Relaxed structures: IrSn4

Films of IrSn4 with (001) faces were cut to different thicknesses. Each has the bulk's composition, and bare surfaces. The in-plane lattice was held at the bulk's, and all atoms relaxed.

The (001) surface of IrSn4 (Ccce), 6.3 Å film, relaxed in PBEsol (VASP):
10
Lattice="6.4856 -0.0051 0 -3.1187 5.5483 0 0 0 18.3145" pbc="T T F"
Sn 0.211 2.276 6.597
Sn 3.156 3.267 6.597
Ir 0 0 7.797
Sn 4.188 1.122 8.494
Sn -0.821 4.421 8.494
Sn 0.738 1.647 9.821
Sn 2.629 3.896 9.821
Ir -1.559 2.774 10.518
Sn 4.715 0.493 11.717
Sn -1.348 5.05 11.717

The (001) surface of IrSn4 (Ccce), 9.5 Å film, relaxed in PBEsol (VASP):
15
Lattice="6.4856 -0.0051 0 -3.1187 5.5483 0 0 0 21.4725" pbc="T T F"
Sn 0.279 2.267 6.567
Sn 3.088 3.276 6.567
Ir 0 0 7.75
Sn 4.2 1.176 8.532
Sn -0.833 4.367 8.532
Sn 0.705 1.679 9.722
Sn 2.662 3.865 9.722
Ir -1.559 2.774 10.736
Sn 4.685 0.265 11.751
Sn -1.318 5.278 11.751
Sn 0.179 2.567 12.94
Sn 3.188 2.976 12.94
Ir 0 0 13.723
Sn 4.404 0.935 14.905
Sn -1.037 4.608 14.905

The (001) surface of IrSn4 (Ccce), 12.6 Å film, relaxed in PBEsol (VASP):
20
Lattice="6.4856 -0.0051 0 -3.1187 5.5483 0 0 0 24.6304" pbc="T T F"
Sn 0.251 2.289 6.574
Sn 3.116 3.254 6.574
Ir 0 0 7.73
Sn 4.206 1.169 8.551
Sn -0.839 4.374 8.551
Sn 0.697 1.673 9.713
Sn 2.67 3.87 9.713
Ir -1.559 2.774 10.739
Sn 4.714 0.248 11.793
Sn -1.347 5.295 11.793
Sn 0.212 2.521 12.838
Sn 3.154 3.022 12.838
Ir 0 0 13.891
Sn 4.229 1.096 14.917
Sn -0.862 4.447 14.917
Sn 0.72 1.6 16.08
Sn 2.646 3.943 16.08
Ir -1.559 2.774 16.901
Sn 4.675 0.48 18.056
Sn -1.308 5.063 18.056
